Relaxed structures: Al5As3Sb2

Biaxial strain was applied to Al5As3Sb2 in the (001) plane. Positive strain is tensile. The atoms and the rest of the lattice relaxed, so that the only stress is the imposed one.

Al5As3Sb2 (Imm2), relaxed in r2SCAN (VASP):
{"group": "Imm2", "cell": {"a": 4.157, "b": 20.84, "c": 5.856}, "sites": [["Al", "2a", 0, 0, 0.0129], ["Al", "4d", 0, 0.1922, 0.9781], ["Al", "4d", 0, 0.4071, 0.0137], ["As", "2b", 0, 0.5, 0.7515], ["As", "4d", 0, 0.0931, 0.7498], ["Sb", "4d", 0, 0.303, 0.7513]]}

Al5As3Sb2 (Imm2), relaxed in PBEsol (VASP):
{"group": "Imm2", "cell": {"a": 4.156, "b": 20.825, "c": 5.849}, "sites": [["Al", "2a", 0, 0, 0.9866], ["Al", "4d", 0, 0.1922, 0.0219], ["Al", "4d", 0, 0.407, 0.9863], ["As", "2b", 0, 0.5, 0.2489], ["As", "4d", 0, 0.0929, 0.2506], ["Sb", "4d", 0, 0.3029, 0.2484]]}

Al5As3Sb2 (Imm2), relaxed in SCAN (VASP):
{"group": "Imm2", "cell": {"a": 4.152, "b": 20.808, "c": 5.848}, "sites": [["Al", "2a", 0, 0, 0.0133], ["Al", "4d", 0, 0.1922, 0.9779], ["Al", "4d", 0, 0.407, 0.0138], ["As", "2b", 0, 0.5, 0.7515], ["As", "4d", 0, 0.093, 0.7498], ["Sb", "4d", 0, 0.3029, 0.7511]]}

Al5As3Sb2 (Imm2), relaxed in TM (VASP):
{"group": "Imm2", "cell": {"a": 4.136, "b": 20.746, "c": 5.822}, "sites": [["Al", "2b", 0, 0.5, 0.9859], ["Al", "4d", 0, 0.0928, 0.9859], ["Al", "4d", 0, 0.3081, 0.023], ["As", "2a", 0, 0, 0.2491], ["As", "4d", 0, 0.4074, 0.2507], ["Sb", "4d", 0, 0.197, 0.2479]]}

Al5As3Sb2 (Imm2), +1% biaxial strain in the (001) plane, relaxed in r2SCAN (VASP):
{"group": "Imm2", "cell": {"a": 4.199, "b": 21.049, "c": 5.799}, "sites": [["Al", "2a", 0, 0, 0.0126], ["Al", "4d", 0, 0.1922, 0.9782], ["Al", "4d", 0, 0.4071, 0.0137], ["As", "2b", 0, 0.5, 0.7513], ["As", "4d", 0, 0.0931, 0.7497], ["Sb", "4d", 0, 0.3029, 0.7515]]}

Al5As3Sb2 (Imm2), +1% biaxial strain in the (001) plane, relaxed in PBEsol (VASP):
{"group": "Imm2", "cell": {"a": 4.198, "b": 21.033, "c": 5.788}, "sites": [["Al", "2a", 0, 0, 0.9869], ["Al", "4d", 0, 0.1922, 0.0218], ["Al", "4d", 0, 0.407, 0.9863], ["As", "2b", 0, 0.5, 0.2492], ["As", "4d", 0, 0.093, 0.2507], ["Sb", "4d", 0, 0.3028, 0.2481]]}

Al5As3Sb2 (Imm2), +1% biaxial strain in the (001) plane, relaxed in SCAN (VASP):
{"group": "Imm2", "cell": {"a": 4.193, "b": 21.016, "c": 5.791}, "sites": [["Al", "2a", 0, 0, 0.987], ["Al", "4d", 0, 0.1922, 0.022], ["Al", "4d", 0, 0.407, 0.9862], ["As", "2b", 0, 0.5, 0.2486], ["As", "4d", 0, 0.0931, 0.2503], ["Sb", "4d", 0, 0.3029, 0.2487]]}

Al5As3Sb2 (Imm2), +1% biaxial strain in the (001) plane, relaxed in TM (VASP):
{"group": "Imm2", "cell": {"a": 4.178, "b": 20.953, "c": 5.758}, "sites": [["Al", "2a", 0, 0, 0.9861], ["Al", "4d", 0, 0.1919, 0.0229], ["Al", "4d", 0, 0.4072, 0.9859], ["As", "2b", 0, 0.5, 0.2494], ["As", "4d", 0, 0.0927, 0.2508], ["Sb", "4d", 0, 0.3029, 0.2477]]}

Al5As3Sb2 (Imm2), +2% biaxial strain in the (001) plane, relaxed in r2SCAN (VASP):
{"group": "Imm2", "cell": {"a": 4.24, "b": 21.257, "c": 5.741}, "sites": [["Al", "2a", 0, 0, 0.9876], ["Al", "4d", 0, 0.1922, 0.0216], ["Al", "4d", 0, 0.4071, 0.9864], ["As", "2b", 0, 0.5, 0.2489], ["As", "4d", 0, 0.0932, 0.2504], ["Sb", "4d", 0, 0.3029, 0.2483]]}

Al5As3Sb2 (Imm2), +2% biaxial strain in the (001) plane, relaxed in PBEsol (VASP):
{"group": "Imm2", "cell": {"a": 4.24, "b": 21.241, "c": 5.726}, "sites": [["Al", "2b", 0, 0.5, 0.9871], ["Al", "4d", 0, 0.093, 0.9864], ["Al", "4d", 0, 0.3078, 0.0217], ["As", "2a", 0, 0, 0.2493], ["As", "4d", 0, 0.4069, 0.2508], ["Sb", "4d", 0, 0.1972, 0.2479]]}

Al5As3Sb2 (Imm2), +2% biaxial strain in the (001) plane, relaxed in SCAN (VASP):
{"group": "Imm2", "cell": {"a": 4.235, "b": 21.225, "c": 5.734}, "sites": [["Al", "2b", 0, 0.5, 0.0126], ["Al", "4d", 0, 0.0929, 0.0137], ["Al", "4d", 0, 0.3078, 0.9782], ["As", "2a", 0, 0, 0.7512], ["As", "4d", 0, 0.4068, 0.7496], ["Sb", "4d", 0, 0.1972, 0.7515]]}

Al5As3Sb2 (Imm2), +2% biaxial strain in the (001) plane, relaxed in TM (VASP):
{"group": "Imm2", "cell": {"a": 4.219, "b": 21.161, "c": 5.693}, "sites": [["Al", "2a", 0, 0, 0.9863], ["Al", "4d", 0, 0.1919, 0.0228], ["Al", "4d", 0, 0.4072, 0.9859], ["As", "2b", 0, 0.5, 0.2496], ["As", "4d", 0, 0.0928, 0.2509], ["Sb", "4d", 0, 0.3028, 0.2474]]}

Al5As3Sb2 (Imm2), +3% biaxial strain in the (001) plane, relaxed in r2SCAN (VASP):
{"group": "Imm2", "cell": {"a": 4.282, "b": 21.466, "c": 5.682}, "sites": [["Al", "2b", 0, 0.5, 0.0121], ["Al", "4d", 0, 0.0928, 0.0135], ["Al", "4d", 0, 0.3078, 0.9786], ["As", "2a", 0, 0, 0.7509], ["As", "4d", 0, 0.4067, 0.7495], ["Sb", "4d", 0, 0.1972, 0.7519]]}

Al5As3Sb2 (Imm2), +3% biaxial strain in the (001) plane, relaxed in PBEsol (VASP):
{"group": "Imm2", "cell": {"a": 4.281, "b": 21.45, "c": 5.662}, "sites": [["Al", "2b", 0, 0.5, 0.9874], ["Al", "4d", 0, 0.0929, 0.9865], ["Al", "4d", 0, 0.3079, 0.0215], ["As", "2a", 0, 0, 0.2496], ["As", "4d", 0, 0.4068, 0.251], ["Sb", "4d", 0, 0.1973, 0.2476]]}

Al5As3Sb2 (Imm2), +3% biaxial strain in the (001) plane, relaxed in SCAN (VASP):
{"group": "Imm2", "cell": {"a": 4.276, "b": 21.433, "c": 5.675}, "sites": [["Al", "2a", 0, 0, 0.0125], ["Al", "4d", 0, 0.1921, 0.9784], ["Al", "4d", 0, 0.4071, 0.0136], ["As", "2b", 0, 0.5, 0.7512], ["As", "4d", 0, 0.0933, 0.7496], ["Sb", "4d", 0, 0.3027, 0.7516]]}

Al5As3Sb2 (Imm2), +3% biaxial strain in the (001) plane, relaxed in TM (VASP):
{"group": "Imm2", "cell": {"a": 4.26, "b": 21.368, "c": 5.625}, "sites": [["Al", "2b", 0, 0.5, 0.9865], ["Al", "4d", 0, 0.0928, 0.986], ["Al", "4d", 0, 0.3081, 0.0227], ["As", "2a", 0, 0, 0.2499], ["As", "4d", 0, 0.4071, 0.2511], ["Sb", "4d", 0, 0.1972, 0.2471]]}

Al5As3Sb2 (Imm2), +3% biaxial strain in the (001) plane, other dimensions held, relaxed in r2SCAN (VASP):
{"group": "Imm2", "cell": {"a": 4.282, "b": 21.466, "c": 5.856}, "sites": [["Al", "2a", 0, 0, 0.9886], ["Al", "4d", 0, 0.1923, 0.0206], ["Al", "4d", 0, 0.4071, 0.9869], ["As", "2b", 0, 0.5, 0.2482], ["As", "4d", 0, 0.0934, 0.2499], ["Sb", "4d", 0, 0.3029, 0.2492]]}

Al5As3Sb2 (Imm2), +3% biaxial strain in the (001) plane, other dimensions held, relaxed in PBEsol (VASP):
{"group": "Imm2", "cell": {"a": 4.281, "b": 21.45, "c": 5.849}, "sites": [["Al", "2a", 0, 0, 0.9882], ["Al", "4d", 0, 0.1923, 0.0206], ["Al", "4d", 0, 0.407, 0.9869], ["As", "2b", 0, 0.5, 0.2487], ["As", "4d", 0, 0.0934, 0.2503], ["Sb", "4d", 0, 0.3028, 0.2488]]}

Al5As3Sb2 (Imm2), +3% biaxial strain in the (001) plane, other dimensions held, relaxed in SCAN (VASP):
{"group": "Imm2", "cell": {"a": 4.276, "b": 21.433, "c": 5.848}, "sites": [["Al", "2b", 0, 0.5, 0.9881], ["Al", "4d", 0, 0.093, 0.9868], ["Al", "4d", 0, 0.3077, 0.0208], ["As", "2a", 0, 0, 0.2481], ["As", "4d", 0, 0.4066, 0.2499], ["Sb", "4d", 0, 0.1972, 0.2493]]}

Al5As3Sb2 (Imm2), +3% biaxial strain in the (001) plane, other dimensions held, relaxed in TM (VASP):
{"group": "Imm2", "cell": {"a": 4.26, "b": 21.368, "c": 5.822}, "sites": [["Al", "2a", 0, 0, 0.0126], ["Al", "4d", 0, 0.1921, 0.9783], ["Al", "4d", 0, 0.4072, 0.0135], ["As", "2b", 0, 0.5, 0.7511], ["As", "4d", 0, 0.0931, 0.7496], ["Sb", "4d", 0, 0.3029, 0.7517]]}
